Relaxed structures: Mo2S3Se

Sheets with different numbers of (001) layers were taken from layered Mo2S3Se, stacked as in the bulk. Indices refer to the conventional cell of the ordered crystal (P21/m). On the hexagonal axes of the simpler crystal in which S and Se aren't told apart, (001) is of the type {0001}. Each sheet stands free in vacuum, and its atoms and in-plane lattice relaxed.

A sheet of Mo2S3Se (P21/m), 1 layer, relaxed in PBE+D3(BJ) (GPAW):
6
Lattice="3.1836 0 0 0 5.5086 0 0 0 16.282" pbc="T T F"
S 2.388 0.461 6.527
S 0.796 3.212 6.497
Mo 2.388 2.31 8.064
Mo 0.796 5.037 8.065
S 0.796 3.213 9.619
Se 2.388 0.461 9.79

A sheet of Mo2S3Se (P21/m), 2 layers, relaxed in PBE+D3(BJ) (GPAW):
12
Lattice="3.1812 0 0 0 5.5059 0 0 0 22.4161" pbc="T T F"
S 2.386 0.464 6.512
S 0.795 3.214 6.482
Mo 2.386 2.313 8.048
Mo 0.795 5.036 8.051
S 0.795 3.212 9.607
Se 2.386 0.468 9.769
Se 0.795 4.944 12.648
S 2.386 2.2 12.809
Mo 2.386 0.377 14.365
Mo 0.795 3.099 14.368
S 2.386 2.198 15.935
S 0.795 4.949 15.904
